Computed properties of Sc4Nb4Sn3Ge (I4mm)

This crystal was modelled from ScNbGe (P4/nmm) by replacing 75% of the Ge by Sn in an ordered pattern.

We optimised the atoms and lattice with plane-wave r2SCAN, keeping the symmetry. For comparison we relaxed it with the hybrid HISS+SOC, PBEsol and the machine-learned potential PET-OMAD-S.

Computing times, on virtual CPUs of a shared AMD EPYC server
Method | k-points | One run
r2SCAN | 6×6×6 | 2 min on 1 CPU
PBEsol | 6×6×6 | 63 s on 1 CPU
r2SCAN+rVV10 | 6×6×6 | 64 s on 1 CPU
HISS+SOC | 6×6×6 | 10 min on 16 CPUs
PET-OMAD-S | n/a | under 1 s on 1 CPU
One run is the wall time to compute the 12-atom cell from scratch, at fixed geometry with those k-points, plus any analysis of its bands, orbitals and charges, which differs between methods.

HISS+SOC tends to make a metal's bands too wide and its moments too large, so a GGA is often nearer to measurement. HISS is a doubly range-separated hybrid on PBE, with exact exchange only at middle range. The density of states is a broadened average over interpolated bands, and can be 20% or more from the value at the Fermi level itself.

The crystal is tetragonal (I4mm). Its primitive cell in extended XYZ format, in Å:
12
Lattice="-4.0491 4.0491 0 -4.0491 -4.0491 0 4.0491 0 7.6754" pbc="T T T"
Sc -6.074 0 2.618
Sc -2.025 0 2.618
Sc 0 2.025 5.057
Sc 0 -2.025 4.929
Sn 2.025 0 5.601
Sn -2.025 0 5.601
Sn -4.049 -2.025 2.118
Ge -4.049 2.025 2.008
Nb -4.049 4.028 0.038
Nb -4.049 0.021 0.038
Nb -6.052 2.025 0.038
Nb -2.046 2.025 0.038

Property | r2SCAN | HISS+SOC | PBEsol | PET-OMAD-S
Formation energy (eV/atom) | −0.543 | n/a | −0.519 | −0.528
Volume per atom (Å³) | 20.97 | 20.81 | 20.36 | 20.44
Density of states within 0.4 eV of E_F (states/eV per atom) | 0.75 | 0.63 | 0.79 | n/a

It has no band gap in r2SCAN, and the states at the Fermi level are mainly Sc d and Nb d. It has none in HISS+SOC either.

At 0 K, r2SCAN finds no imaginary vibration at the zone centre, though PBEsol finds it unstable against strain.